Relaxed structures from a DFT study of P on Nb's site in LiNbO3 (R3c)

They can include metastable forms and reference structures, such as a clean host or a free molecule. Learned potentials proposed many of the starting structures, and made any amorphous part.

A periodic cell (Li16Nb15O48P, charge +4), relaxed in r2SCAN:
80
Lattice="-5.1376 -8.8986 0 -10.2753 0 0 -5.1376 -2.9662 -9.2559" pbc="T T T"
Li -12.825 -7.29 -9.178
Li -10.177 -2.976 -9.173
Nb -17.863 -10.443 -8.729
Nb -12.884 -10.225 -8.611
Nb -15.457 -5.954 -8.623
Nb -10.288 -5.862 -8.507
O -9.442 -10.6 -7.679
O -17.263 -8.874 -7.7
O -14.398 -7.185 -7.66
O -6.806 -6.141 -7.736
O -14.765 -4.226 -7.653
O -11.87 -2.815 -7.678
O -14.451 -10.582 -7.611
O -12.132 -8.818 -7.611
O -9.256 -7.221 -7.62
O -11.946 -6.075 -7.607
O -9.601 -4.343 -7.605
O -6.571 -2.776 -7.44
Li -10.249 -8.782 -7.079
Li -7.708 -4.394 -7.095
P -5.081 -2.907 -7.134
Li -15.325 -8.899 -6.906
Li -12.847 -4.416 -6.858
Nb -7.639 -7.607 -6.383
Nb -12.841 -7.37 -6.193
Nb -10.284 -2.931 -6.172
O -6.803 -4.964 -5.464
O -4.931 -2.918 -5.534
O -16.145 -10.286 -5.355
O -13.847 -8.752 -5.364
O -8.786 -8.786 -5.406
O -16.311 -7.607 -5.38
O -8.075 -5.779 -5.428
O -13.701 -3.086 -5.411
O -11.152 -7.626 -5.31
O -13.556 -5.871 -5.295
O -11.386 -4.26 -5.33
O -8.684 -3.099 -5.206
Li -5.187 -5.959 -4.646
Li -10.431 -5.813 -4.618
Li -2.603 -1.479 -4.592
Li -13.014 -10.318 -4.519
Nb -15.443 -8.854 -3.952
Nb -12.901 -4.438 -3.872
Nb -10.164 -8.732 -3.844
Nb -7.726 -4.36 -3.774
O -11.889 -9.1 -3.143
O -4.332 -4.59 -3.061
O -4.126 -1.312 -3.07
O -6.796 -9.06 -2.99
O -14.816 -7.332 -2.991
O -9.474 -7.275 -2.961
O -11.869 -5.823 -2.996
O -9.477 -4.615 -3.034
O -12.207 -2.911 -3.008
O -6.94 -2.823 -3.047
O -9.27 -1.277 -3.015
O -6.812 -5.731 -2.88
Li -12.909 -7.452 -2.502
Li -10.317 -2.846 -2.404
Li -7.604 -7.403 -2.285
Li -5.085 -2.898 -2.319
Nb -10.307 -5.843 -1.63
Nb -5.152 -5.84 -1.56
Nb -7.644 -1.478 -1.624
Nb -2.6 -1.461 -1.593
Li -15.418 -8.851 -0.991
O -13.502 -8.766 -0.814
O -11.21 -7.309 -0.72
O -6.144 -7.249 -0.69
O -13.764 -6.062 -0.665
O -10.986 -4.35 -0.701
O -5.838 -4.333 -0.657
O -8.675 -2.784 -0.728
O -3.597 -2.806 -0.713
O -11.166 -1.637 -0.739
O -6.015 -1.593 -0.683
O -8.338 -8.821 -0.642
O -8.65 -6.035 -0.613
Li -2.643 -4.386 -0.045

A periodic cell (Li16Nb15O48P, charge -2), relaxed in r2SCAN:
80
Lattice="-5.1376 -8.8986 0 -10.2753 0 0 -5.1376 -2.9662 -9.2559" pbc="T T T"
Li -12.831 -7.437 -9.25
Li -7.702 -7.422 -9.222
Li -5.173 -3.024 -9.004
Nb -17.915 -10.367 -8.602
Nb -15.38 -5.944 -8.557
Nb -12.87 -10.383 -8.545
Nb -10.255 -5.906 -8.54
O -14.558 -4.502 -7.851
O -6.847 -2.886 -7.833
O -14.572 -10.542 -7.669
O -17.296 -8.839 -7.668
O -14.409 -7.348 -7.676
O -9.282 -7.292 -7.663
O -11.933 -6.103 -7.668
O -11.832 -2.839 -7.691
O -12.141 -8.83 -7.645
O -6.809 -6.107 -7.647
O -9.569 -4.389 -7.646
O -9.308 -10.55 -7.473
Li -12.86 -4.419 -6.95
Li -15.432 -8.894 -6.941
Li -10.285 -8.871 -6.913
Li -7.468 -4.387 -6.881
Nb -12.843 -7.415 -6.255
Nb -7.704 -7.353 -6.224
Nb -10.252 -2.948 -6.235
P -4.807 -2.6 -6.203
O -16.08 -10.303 -5.352
O -10.745 -10.319 -5.424
O -13.539 -5.836 -5.4
O -11.318 -4.285 -5.383
O -13.757 -2.936 -5.365
O -13.809 -8.777 -5.334
O -8.641 -8.738 -5.31
O -16.292 -7.592 -5.342
O -11.183 -7.592 -5.349
O -8.508 -5.916 -5.325
O -6.281 -4.577 -5.255
O -8.61 -3.112 -5.326
Li -15.387 -5.935 -4.662
Li -7.582 -1.516 -4.675
Li -17.928 -10.32 -4.592
Li -10.315 -5.89 -4.592
Nb -7.579 -4.459 -3.985
Nb -12.899 -4.411 -3.957
Nb -15.396 -8.883 -3.918
Nb -10.246 -8.913 -3.917
O -11.952 -9.111 -3.084
O -11.938 -5.775 -3.072
O -9.464 -4.671 -3.075
O -4.283 -4.611 -3.061
O -12.183 -2.887 -3.052
O -6.802 -9.071 -3.038
O -9.622 -7.362 -3.044
O -14.713 -7.343 -3.038
O -6.999 -2.884 -3.042
O -9.301 -1.36 -3.027
O -4.146 -1.366 -3.01
O -6.771 -5.855 -2.911
Li -12.814 -7.408 -2.31
Li -7.76 -7.427 -2.273
Li -10.272 -2.996 -2.347
Li -5.145 -2.958 -2.3
Nb -10.237 -5.832 -1.687
Nb -5.189 -5.942 -1.597
Nb -7.724 -1.507 -1.616
Nb -2.554 -1.471 -1.591
O -8.438 -8.814 -0.797
O -11.316 -7.26 -0.765
O -11.009 -4.382 -0.761
O -8.683 -2.925 -0.81
O -13.541 -8.86 -0.719
O -6.116 -7.306 -0.686
O -13.784 -6.118 -0.682
O -8.624 -6.099 -0.745
O -5.811 -4.378 -0.715
O -3.553 -2.841 -0.715
O -11.164 -1.659 -0.728
O -6.04 -1.653 -0.713
Li -10.303 -8.843 -0.046

A periodic cell (Li16Nb15O48P, charge -1, atomic moments summing to 0.9 μB), relaxed in r2SCAN:
80
Lattice="-5.1376 -8.8986 0 -10.2753 0 0 -5.1376 -2.9662 -9.2559" pbc="T T T"
Li -12.807 -7.431 -9.25
Li -10.229 -2.992 -9.238
Li -15.247 -2.976 -8.983
Nb -17.966 -10.313 -8.578
Nb -15.389 -5.967 -8.571
Nb -10.273 -5.955 -8.584
Nb -12.696 -10.423 -8.541
O -14.612 -4.495 -7.887
O -9.328 -10.329 -7.835
O -17.218 -8.788 -7.674
O -14.392 -7.362 -7.687
O -9.261 -7.293 -7.677
O -11.955 -6.132 -7.662
O -11.848 -2.808 -7.672
O -14.425 -10.623 -7.618
O -12.136 -8.884 -7.568
O -6.807 -6.084 -7.648
O -9.619 -4.435 -7.605
O -6.32 -2.82 -7.332
Li -15.358 -8.919 -6.947
Li -10.231 -8.895 -6.946
Li -7.681 -4.489 -6.879
Li -13.018 -4.259 -6.905
Nb -12.844 -7.4 -6.28
Nb -7.688 -7.417 -6.265
Nb -10.28 -2.92 -6.306
P -5.513 -2.884 -5.932
O -4.01 -3.033 -5.717
O -8.74 -8.779 -5.389
O -13.586 -5.853 -5.362
O -8.359 -5.858 -5.363
O -11.433 -4.248 -5.38
O -11.085 -10.46 -5.283
O -16.149 -10.296 -5.346
O -13.866 -8.728 -5.327
O -16.324 -7.555 -5.324
O -11.18 -7.605 -5.334
O -6.152 -4.165 -5.336
O -8.673 -3.155 -5.292
Li -2.717 -1.577 -4.793
Li -10.263 -5.907 -4.689
Li -5.165 -5.85 -4.658
Li -12.928 -10.351 -4.568
Nb -15.438 -8.924 -3.956
Nb -10.27 -8.873 -3.918
Nb -12.819 -4.573 -3.946
Nb -7.752 -4.439 -3.895
O -11.947 -9.091 -3.052
O -4.285 -4.618 -3.091
O -12.264 -2.92 -3.124
O -6.835 -9.051 -3.004
O -14.755 -7.382 -3.009
O -9.546 -7.38 -3.023
O -11.849 -5.859 -3.043
O -6.729 -5.801 -3.05
O -9.423 -4.658 -3.044
O -7.032 -2.924 -3.019
O -9.286 -1.365 -3.049
O -4.169 -1.354 -3.045
Li -12.854 -7.47 -2.296
Li -7.635 -7.418 -2.295
Li -10.303 -2.985 -2.323
Li -5.134 -2.972 -2.313
Nb -5.065 -5.929 -1.666
Nb -2.531 -1.5 -1.66
Nb -10.208 -5.967 -1.561
Nb -7.725 -1.497 -1.596
O -11.198 -7.347 -0.775
O -13.647 -6.054 -0.82
O -10.975 -4.449 -0.769
O -8.679 -2.932 -0.805
O -11.151 -1.754 -0.794
O -13.503 -8.83 -0.744
O -6.098 -7.26 -0.684
O -5.814 -4.413 -0.713
O -3.58 -2.824 -0.729
O -6.041 -1.658 -0.719
O -8.29 -8.907 -0.595
O -8.561 -6.169 -0.628
Li -2.557 -4.401 -0.004

A periodic cell (Li16Nb15O48P, charge +4), relaxed in HSE06:
80
Lattice="-5.1376 -8.8986 0 -10.2753 0 0 -5.1376 -2.9662 -9.2559" pbc="T T T"
Li -7.829 -7.453 -9.153
Li -12.794 -7.207 -9.24
Li -10.277 -3.029 -9.136
Nb -13.008 -10.079 -8.591
Nb -15.47 -6.083 -8.577
Nb -17.908 -10.365 -8.527
Nb -10.286 -5.899 -8.502
O -7.329 -3.08 -8.526
O -14.512 -10.494 -7.601
O -17.407 -8.848 -7.605
O -14.397 -7.252 -7.623
O -9.252 -7.163 -7.579
O -11.909 -6.149 -7.614
O -6.739 -6.102 -7.575
O -14.864 -4.333 -7.62
O -9.696 -4.347 -7.632
O -11.853 -2.741 -7.577
O -12.142 -8.849 -7.537
O -9.391 -10.589 -7.404
Li -7.747 -4.406 -7.073
Li -12.809 -4.446 -6.954
Li -10.26 -8.725 -6.91
Li -15.453 -8.877 -6.809
O -5.472 -3.76 -6.62
Nb -12.834 -7.407 -6.17
Nb -7.695 -7.364 -6.151
Nb -10.23 -2.949 -6.166
P -4.657 -2.446 -6.115
O -8.519 -3.205 -5.354
O -13.714 -2.949 -5.36
O -10.775 -10.522 -5.299
O -15.973 -10.328 -5.277
O -13.825 -8.671 -5.274
O -8.723 -8.663 -5.265
O -16.346 -7.633 -5.295
O -11.209 -7.644 -5.272
O -13.475 -5.805 -5.338
O -8.261 -5.801 -5.279
O -11.257 -4.241 -5.303
Li -10.274 -5.933 -4.822
Li -17.849 -10.259 -4.619
Li -7.644 -1.496 -4.597
Li -15.368 -6.063 -4.499
Nb -12.876 -4.51 -3.934
Nb -15.398 -8.888 -3.836
Nb -10.235 -8.838 -3.812
Nb -7.879 -4.394 -3.78
O -6.677 -5.647 -3.096
O -4.206 -4.596 -3.058
O -12.182 -2.936 -3.05
O -11.884 -9.104 -3.004
O -6.761 -9.116 -2.976
O -14.803 -7.322 -2.991
O -11.894 -5.773 -2.963
O -7.107 -2.9 -2.995
O -9.247 -1.277 -2.955
O -9.611 -7.324 -2.935
O -9.448 -4.578 -2.9
O -4.118 -1.231 -2.885
Li -7.582 -7.363 -2.447
Li -12.95 -7.454 -2.328
Li -10.254 -2.854 -2.32
Li -5.206 -2.929 -2.3
Nb -2.503 -1.705 -1.686
Nb -10.396 -5.951 -1.606
Nb -5.161 -5.879 -1.552
Nb -7.707 -1.432 -1.527
O -11.169 -1.806 -0.77
O -6.23 -7.131 -0.727
O -8.699 -6.047 -0.687
O -5.775 -4.344 -0.688
O -3.554 -2.825 -0.674
O -6.072 -1.663 -0.668
O -13.501 -8.816 -0.64
O -11.285 -7.264 -0.631
O -13.836 -6.154 -0.62
O -10.995 -4.467 -0.618
O -8.712 -2.718 -0.591
O -8.196 -8.953 -0.44
Li -0.143 -0.033 -0.1

A periodic cell (Li16Nb15O48P, charge +3, net moment 1 μB), relaxed in HSE06:
80
Lattice="-5.1376 -8.8986 0 -10.2753 0 0 -5.1376 -2.9662 -9.2559" pbc="T T T"
Li -7.799 -7.432 -9.255
Li -12.781 -7.347 -9.234
Li -10.165 -3.057 -9.229
Nb -17.789 -10.351 -8.61
Nb -12.863 -10.294 -8.564
Nb -15.463 -6.139 -8.626
Nb -10.261 -5.938 -8.539
O -14.466 -4.544 -8.141
O -17.303 -8.835 -7.653
O -14.411 -7.317 -7.65
O -11.906 -6.202 -7.665
O -14.417 -10.637 -7.63
O -9.315 -10.616 -7.583
O -12.2 -8.88 -7.607
O -9.229 -7.218 -7.643
O -6.727 -6.093 -7.609
O -9.682 -4.412 -7.624
O -11.871 -2.776 -7.591
O -6.624 -2.8 -7.432
Li -12.832 -4.488 -7.076
Li -7.799 -4.531 -6.974
Li -15.374 -8.919 -6.857
Li -10.255 -8.822 -6.931
O -4.232 -2.708 -6.537
Nb -12.851 -7.372 -6.205
Nb -7.69 -7.425 -6.205
Nb -10.291 -2.969 -6.177
P -5.802 -2.756 -6.123
O -11.166 -10.362 -5.365
O -8.755 -8.719 -5.356
O -13.478 -5.77 -5.379
O -16.026 -10.329 -5.335
O -13.859 -8.658 -5.312
O -16.355 -7.622 -5.306
O -11.225 -7.613 -5.314
O -8.261 -5.853 -5.341
O -11.349 -4.257 -5.304
O -6.003 -4.037 -5.334
O -8.661 -3.204 -5.293
Li -10.202 -5.937 -4.807
Li -5.114 -5.854 -4.645
Li -12.973 -10.32 -4.54
Li -7.631 -10.234 -4.539
Nb -15.404 -8.87 -3.878
Nb -10.273 -8.888 -3.896
Nb -7.727 -4.436 -3.863
Nb -12.762 -4.621 -3.803
O -12.28 -2.959 -3.128
O -4.151 -1.336 -3.093
O -11.893 -9.129 -3.021
O -6.783 -9.134 -3.034
O -14.775 -7.368 -2.982
O -9.598 -7.404 -2.981
O -6.685 -5.736 -3.033
O -9.357 -4.689 -2.993
O -4.177 -4.694 -3.034
O -7.089 -2.932 -2.988
O -9.258 -1.284 -3.018
O -11.843 -5.903 -2.916
Li -7.627 -7.464 -2.375
Li -5.122 -3.005 -2.353
Li -10.298 -2.893 -2.391
Li -12.899 -7.533 -2.343
Nb -10.193 -5.981 -1.621
Nb -5.136 -5.953 -1.557
Nb -7.675 -1.472 -1.576
Nb -2.577 -1.509 -1.598
O -13.395 -8.804 -0.752
O -11.234 -1.806 -0.788
O -8.277 -8.89 -0.655
O -6.121 -7.276 -0.662
O -8.587 -6.137 -0.66
O -10.937 -4.488 -0.733
O -5.762 -4.429 -0.703
O -8.713 -2.816 -0.723
O -3.597 -2.81 -0.721
O -6.063 -1.697 -0.683
O -11.153 -7.287 -0.637
O -13.8 -6.179 -0.613
Li -10.178 -0.091 -0.04

A periodic cell (Li16Nb15O48P, charge +2), relaxed in HSE06:
80
Lattice="-5.1376 -8.8986 0 -10.2753 0 0 -5.1376 -2.9662 -9.2559" pbc="T T T"
Li -10.16 -3.071 -9.254
Li -12.808 -7.365 -9.249
Li -7.738 -7.39 -9.232
Li -15.307 -3.068 -9.163
Nb -17.776 -10.37 -8.615
Nb -12.857 -10.29 -8.57
Nb -15.395 -5.994 -8.577
Nb -10.275 -5.938 -8.542
O -14.697 -4.532 -7.929
O -14.374 -7.305 -7.654
O -9.257 -7.227 -7.656
O -11.918 -6.173 -7.67
O -6.787 -6.176 -7.659
O -14.407 -10.643 -7.634
O -9.312 -10.566 -7.568
O -17.285 -8.878 -7.637
O -12.191 -8.873 -7.615
O -9.667 -4.413 -7.636
O -11.879 -2.803 -7.581
O -6.59 -2.78 -7.425
Li -12.973 -4.445 -7.093
Li -7.756 -4.557 -7.015
Li -15.355 -8.903 -6.889
Li -10.243 -8.8 -6.928
O -4.193 -2.567 -6.434
Nb -12.868 -7.362 -6.223
Nb -7.664 -7.405 -6.244
Nb -10.289 -2.988 -6.181
P -5.78 -2.726 -6.108
O -11.213 -10.342 -5.351
O -8.764 -8.687 -5.379
O -13.48 -5.757 -5.373
O -8.238 -5.838 -5.356
O -16.023 -10.338 -5.346
O -13.861 -8.654 -5.319
O -16.345 -7.618 -5.31
O -11.233 -7.603 -5.325
O -11.319 -4.273 -5.283
O -5.973 -4.013 -5.324
O -8.658 -3.203 -5.296
Li -10.177 -5.961 -4.786
Li -5.113 -5.836 -4.663
Li -7.67 -10.224 -4.589
Li -12.981 -10.317 -4.535
Nb -15.407 -8.873 -3.889
Nb -10.283 -8.869 -3.902
Nb -7.722 -4.442 -3.875
Nb -12.754 -4.635 -3.804
O -12.274 -2.968 -3.136
O -4.141 -1.334 -3.115
O -11.891 -9.121 -3.008
O -6.786 -9.129 -3.048
O -14.768 -7.38 -2.981
O -9.598 -7.403 -3
O -6.674 -5.74 -3.038
O -9.349 -4.71 -3.011
O -4.167 -4.699 -3.022
O -7.07 -2.936 -3.016
O -9.255 -1.289 -3.038
O -11.848 -5.926 -2.92
Li -7.647 -7.458 -2.391
Li -5.118 -2.993 -2.358
Li -10.279 -2.923 -2.356
Li -12.897 -7.565 -2.32
Nb -5.126 -5.964 -1.555
Nb -10.213 -5.947 -1.597
Nb -7.701 -1.523 -1.577
Nb -2.574 -1.514 -1.617
O -10.949 -4.516 -0.758
O -8.706 -2.886 -0.811
O -11.222 -1.816 -0.809
O -13.422 -8.868 -0.7
O -8.262 -8.903 -0.657
O -6.109 -7.282 -0.658
O -8.579 -6.151 -0.661
O -5.763 -4.446 -0.702
O -3.597 -2.806 -0.738
O -6.063 -1.72 -0.699
O -11.154 -7.321 -0.64
O -13.783 -6.195 -0.617

A periodic cell (Li16Nb15O48P, charge +1, net moment 1 μB), relaxed in HSE06:
80
Lattice="-5.1376 -8.8986 0 -10.2753 0 0 -5.1376 -2.9662 -9.2559" pbc="T T T"
Li -12.803 -7.383 -9.243
Li -7.743 -7.368 -9.242
Li -15.233 -2.979 -9.034
Nb -17.769 -10.332 -8.625
Nb -15.392 -5.99 -8.58
Nb -12.778 -10.347 -8.519
Nb -10.28 -5.93 -8.544
O -9.353 -10.302 -7.958
O -14.692 -4.524 -7.944
O -17.243 -8.852 -7.658
O -14.372 -7.308 -7.667
O -9.241 -7.226 -7.681
O -11.904 -6.2 -7.675
O -6.779 -6.16 -7.654
O -14.369 -10.667 -7.631
O -12.183 -8.882 -7.615
O -9.663 -4.417 -7.629
O -11.865 -2.778 -7.627
O -6.456 -2.753 -7.368
Li -15.344 -8.888 -6.882
Li -10.217 -8.824 -6.938
Li -7.674 -4.526 -6.925
Li -13.154 -4.227 -6.923
Nb -12.873 -7.355 -6.231
Nb -7.681 -7.401 -6.248
Nb -10.301 -2.987 -6.199
P -5.622 -2.789 -6.002
O -4.108 -2.836 -6.019
O -16.041 -10.33 -5.373
O -8.77 -8.707 -5.408
O -8.286 -5.865 -5.358
O -13.511 -5.792 -5.373
O -11.176 -10.396 -5.273
O -13.869 -8.668 -5.343
O -16.359 -7.619 -5.319
O -11.242 -7.616 -5.33
O -11.388 -4.245 -5.325
O -6.159 -4.085 -5.323
O -8.714 -3.205 -5.27
Li -7.777 -10.307 -4.691
Li -10.19 -5.984 -4.708
Li -12.963 -10.327 -4.554
Li -5.127 -5.83 -4.649
Nb -15.422 -8.887 -3.908
Nb -10.293 -8.898 -3.912
Nb -7.7 -4.442 -3.884
Nb -12.786 -4.604 -3.836
O -6.792 -9.138 -3.054
O -4.212 -4.688 -3.066
O -12.277 -2.968 -3.127
O -9.259 -1.297 -3.05
O -4.142 -1.323 -3.087
O -11.902 -9.121 -3.011
O -14.781 -7.388 -3.011
O -9.608 -7.412 -3.021
O -11.844 -5.874 -2.965
O -6.692 -5.762 -3.038
O -9.362 -4.724 -3.027
O -7.075 -2.952 -3.005
Li -7.642 -7.476 -2.353
Li -12.883 -7.532 -2.305
Li -5.115 -2.986 -2.324
Li -10.259 -2.944 -2.337
Nb -5.12 -5.955 -1.585
Nb -10.172 -5.943 -1.604
Nb -7.71 -1.511 -1.574
Nb -2.562 -1.517 -1.623
O -10.926 -4.51 -0.763
O -8.702 -2.893 -0.819
O -3.602 -2.807 -0.752
O -11.218 -1.832 -0.815
O -13.426 -8.87 -0.725
O -11.191 -7.31 -0.722
O -6.117 -7.274 -0.689
O -13.732 -6.144 -0.736
O -5.762 -4.448 -0.717
O -6.063 -1.718 -0.703
O -8.239 -8.916 -0.639
O -8.584 -6.198 -0.633
Li -5.021 -0.088 -0.006

A periodic cell (Li16Nb15O48P), relaxed in HSE06:
80
Lattice="-5.1376 -8.8986 0 -10.2753 0 0 -5.1376 -2.9662 -9.2559" pbc="T T T"
Li -10.243 -2.996 -9.245
Li -15.224 -2.968 -9.005
Nb -17.951 -10.306 -8.58
Nb -15.385 -5.971 -8.574
Nb -12.725 -10.369 -8.51
Nb -10.275 -5.929 -8.544
O -9.274 -10.33 -7.867
O -14.659 -4.52 -7.919
O -17.254 -8.795 -7.675
O -14.364 -7.314 -7.679
O -9.248 -7.229 -7.678
O -11.896 -6.192 -7.667
O -11.808 -2.75 -7.658
O -14.316 -10.659 -7.614
O -12.152 -8.89 -7.619
O -6.76 -6.127 -7.635
O -9.649 -4.425 -7.634
O -6.349 -2.764 -7.347
Li -10.201 -8.88 -6.973
Li -15.361 -8.902 -6.945
Li -7.68 -4.514 -6.879
Li -13.078 -4.214 -6.927
Nb -7.681 -7.419 -6.26
Nb -12.876 -7.378 -6.235
Nb -10.339 -2.964 -6.238
P -5.55 -2.852 -5.945
O -4.049 -3.023 -5.742
O -16.063 -10.322 -5.374
O -13.862 -8.697 -5.355
O -8.761 -8.723 -5.398
O -8.306 -5.885 -5.353
O -13.527 -5.849 -5.361
O -11.432 -4.231 -5.368
O -11.105 -10.43 -5.269
O -16.359 -7.609 -5.317
O -11.238 -7.626 -5.329
O -6.208 -4.131 -5.339
O -8.743 -3.213 -5.287
Li -2.729 -1.533 -4.782
Li -10.242 -5.942 -4.681
Li -5.171 -5.846 -4.67
Li -12.959 -10.361 -4.582
Nb -15.436 -8.889 -3.911
Nb -10.285 -8.88 -3.915
Nb -12.833 -4.563 -3.882
Nb -7.744 -4.451 -3.889
O -4.25 -4.667 -3.084
O -12.298 -2.941 -3.144
O -9.275 -1.301 -3.053
O -4.148 -1.298 -3.054
O -11.902 -9.114 -3.028
O -6.783 -9.11 -3.021
O -14.781 -7.384 -3.031
O -9.602 -7.389 -3.03
O -11.855 -5.808 -3.015
O -6.717 -5.759 -3.029
O -9.381 -4.704 -3.035
O -7.092 -2.943 -3.026
Li -12.848 -7.475 -2.295
Li -7.646 -7.44 -2.332
Li -10.283 -2.977 -2.339
Li -5.139 -2.966 -2.34
Nb -10.193 -5.976 -1.564
Nb -5.103 -5.939 -1.605
Nb -7.711 -1.501 -1.591
Nb -2.564 -1.507 -1.62
O -11.187 -7.294 -0.762
O -13.694 -6.089 -0.835
O -10.908 -4.482 -0.756
O -8.688 -2.877 -0.814
O -3.59 -2.807 -0.751
O -11.216 -1.822 -0.805
O -13.434 -8.858 -0.736
O -6.086 -7.272 -0.677
O -5.76 -4.444 -0.719
O -6.068 -1.718 -0.714
O -8.235 -8.914 -0.62
O -8.562 -6.205 -0.628
Li -7.675 -4.438 -0.007
Li -2.554 -4.412 -0.019

A periodic cell (Li16Nb15O48P, charge -1, net moment 1 μB), relaxed in HSE06:
80
Lattice="-5.1376 -8.8986 0 -10.2753 0 0 -5.1376 -2.9662 -9.2559" pbc="T T T"
Li -5.139 -2.977 -8.904
Nb -18.005 -10.365 -8.556
Nb -12.85 -10.416 -8.554
Nb -15.377 -5.931 -8.557
Nb -10.271 -5.936 -8.546
O -9.324 -10.447 -7.791
O -14.652 -4.508 -7.791
O -6.844 -2.862 -7.795
O -14.529 -10.59 -7.683
O -12.204 -8.878 -7.651
O -17.311 -8.828 -7.681
O -14.397 -7.3 -7.678
O -9.271 -7.239 -7.662
O -11.901 -6.163 -7.669
O -6.76 -6.144 -7.651
O -9.646 -4.419 -7.665
O -11.852 -2.794 -7.65
Li -10.295 -8.974 -6.967
Li -15.412 -8.907 -6.996
Li -12.885 -4.41 -6.977
Li -7.639 -4.441 -6.975
Nb -12.86 -7.447 -6.269
Nb -7.673 -7.421 -6.271
Nb -10.29 -2.943 -6.269
P -5.134 -2.972 -5.772
O -16.051 -10.342 -5.352
O -13.847 -8.743 -5.35
O -8.708 -8.72 -5.366
O -11.214 -7.706 -5.369
O -13.466 -5.903 -5.37
O -8.272 -5.864 -5.375
O -11.336 -4.245 -5.376
O -8.648 -3.19 -5.364
O -10.877 -10.52 -5.281
O -16.339 -7.633 -5.345
O -5.999 -4.169 -5.273
O -13.938 -3.121 -5.276
Li -15.394 -5.923 -4.65
Li -10.274 -5.943 -4.676
Li -7.7 -1.51 -4.654
Li -7.72 -10.377 -4.65
Nb -15.409 -8.902 -3.917
Nb -10.245 -8.881 -3.921
Nb -12.834 -4.485 -3.922
Nb -7.737 -4.443 -3.922
O -11.893 -9.134 -3.066
O -9.621 -7.364 -3.075
O -11.835 -5.787 -3.073
O -6.697 -5.745 -3.064
O -9.361 -4.659 -3.072
O -12.226 -2.938 -3.066
O -6.772 -9.118 -3.049
O -14.771 -7.384 -3.046
O -4.195 -4.678 -3.047
O -7.079 -2.934 -3.043
O -9.277 -1.319 -3.043
O -4.134 -1.308 -3.04
Li -12.829 -7.432 -2.322
Li -7.699 -7.406 -2.322
Li -10.287 -2.977 -2.322
Li -5.134 -2.976 -2.32
Nb -10.274 -5.938 -1.601
Nb -5.131 -5.943 -1.607
Nb -7.712 -1.492 -1.609
Nb -2.566 -1.477 -1.604
O -8.384 -8.847 -0.788
O -11.253 -7.27 -0.775
O -13.741 -6.123 -0.783
O -8.632 -6.123 -0.77
O -10.936 -4.422 -0.776
O -8.699 -2.845 -0.785
O -13.449 -8.865 -0.739
O -6.152 -7.227 -0.743
O -5.761 -4.416 -0.733
O -3.571 -2.795 -0.732
O -11.222 -1.721 -0.734
O -6.076 -1.708 -0.725
Li -10.299 -8.896 -0.03
Li -7.692 -4.478 -0.029
Li -12.823 -4.438 -0.033

A periodic cell (Li16Nb15O48P, charge -2), relaxed in HSE06:
80
Lattice="-5.1376 -8.8986 0 -10.2753 0 0 -5.1376 -2.9662 -9.2559" pbc="T T T"
Li -5.14 -2.982 -8.736
Nb -12.892 -10.406 -8.581
Nb -17.979 -10.336 -8.581
Nb -15.367 -5.974 -8.58
Nb -10.272 -5.937 -8.548
O -9.303 -10.333 -7.851
O -14.565 -4.588 -7.854
O -6.952 -2.9 -7.864
O -14.564 -10.575 -7.697
O -17.28 -8.804 -7.697
O -14.395 -7.341 -7.692
O -9.266 -7.231 -7.657
O -11.9 -6.171 -7.666
O -9.656 -4.417 -7.663
O -12.208 -8.892 -7.649
O -6.748 -6.137 -7.646
O -11.863 -2.785 -7.644
Li -15.412 -8.909 -6.99
Li -7.628 -4.453 -6.961
Li -12.877 -4.396 -6.964
Li -10.32 -8.985 -6.942
Nb -12.86 -7.451 -6.267
Nb -7.671 -7.421 -6.27
Nb -10.293 -2.942 -6.268
P -5.132 -2.973 -5.87
O -8.69 -8.722 -5.363
O -11.22 -7.705 -5.379
O -13.477 -5.913 -5.37
O -8.267 -5.868 -5.382
O -11.329 -4.243 -5.382
O -8.649 -3.177 -5.367
O -16.057 -10.339 -5.346
O -13.846 -8.752 -5.345
O -16.331 -7.629 -5.341
O -10.864 -10.495 -5.191
O -6.011 -4.161 -5.161
O -13.928 -3.135 -5.176
Li -10.273 -5.948 -4.653
Li -7.678 -1.51 -4.651
Li -5.127 -5.904 -4.642
Li -2.591 -1.496 -4.642
Nb -15.409 -8.902 -3.919
Nb -10.267 -8.941 -3.929
Nb -12.871 -4.436 -3.932
Nb -7.679 -4.432 -3.935
O -9.64 -7.365 -3.109
O -11.834 -5.769 -3.098
O -9.343 -4.665 -3.095
O -11.905 -9.119 -3.033
O -6.77 -9.117 -3.045
O -14.772 -7.386 -3.043
O -6.699 -5.76 -3.035
O -4.193 -4.691 -3.017
O -12.211 -2.928 -3.037
O -7.091 -2.922 -3.016
O -9.28 -1.315 -3.037
O -4.125 -1.304 -3.011
Li -12.819 -7.403 -2.341
Li -7.732 -7.409 -2.343
Li -10.27 -3.002 -2.34
Li -5.136 -2.978 -2.337
Nb -10.277 -5.939 -1.665
Nb -5.134 -5.956 -1.595
Nb -7.724 -1.486 -1.595
Nb -2.552 -1.473 -1.59
O -8.413 -8.834 -0.826
O -11.254 -7.264 -0.801
O -13.716 -6.108 -0.817
O -8.637 -6.131 -0.801
O -10.929 -4.422 -0.807
O -8.694 -2.874 -0.815
O -13.456 -8.865 -0.721
O -6.15 -7.232 -0.728
O -5.758 -4.419 -0.724
O -3.567 -2.791 -0.72
O -11.216 -1.717 -0.719
O -6.08 -1.708 -0.716
Li -10.312 -8.89 -0.044
Li -7.692 -4.493 -0.041
Li -12.812 -4.434 -0.049
